Computed properties of In3W (Fm-3m)

This crystal was built from W (Im-3m) by replacing 75% of the W by In in an ordered pattern.

Method
The DFT code relaxed the cell in PBE, with the DFT code's soft PAW datasets, plane waves to 420 eV, Gaussian smearing of 0.1 eV. A copy was also relaxed with the machine-learned potential PET-MAD-S 1.6.

Computing times, on virtual CPUs of a shared Intel Xeon (Granite Rapids) server
Method | k-points | One run
PBE | 12×12×12 | 31 s on 1 CPU
PET-MAD-S 1.6 | n/a | under 1 s on 1 CPU
One run is the wall time to compute the 4-atom cell from scratch, at fixed geometry with those k-points, plus any analysis of its bands, orbitals and charges, which differs between methods.

A machine-learned potential finds that this structure, once disturbed, distorts and gains at least 331 meV per atom. The density of states is a broadened average over interpolated bands, and can be 20% or more from the value at the Fermi level itself.

Properties
Method | Formation energy (eV/atom) | Volume per atom (Å³) | Density of states within 0.4 eV of E_F (states/eV per atom)
PBE | 0.918 | 21.71 | 1.11
PET-MAD-S 1.6 | 0.869 | 20.71 | n/a

It has no band gap in PBE, and the states at the Fermi level are mainly W d.

Stability
At 0 K, PBE finds it unstable against strain. In PBE it is unstable against its elements.

Structure
data_In3W
_symmetry_space_group_name_H-M 'Fm-3m'
_symmetry_Int_Tables_number 225
_cell_length_a 7.029
_cell_length_b 7.029
_cell_length_c 7.029
_cell_angle_alpha 90
_cell_angle_beta 90
_cell_angle_gamma 90
loop_
_atom_site_label
_atom_site_fract_x
_atom_site_fract_y
_atom_site_fract_z
W1 0 0 0
In1 0.25 0.25 0.25
In2 0 0 0.5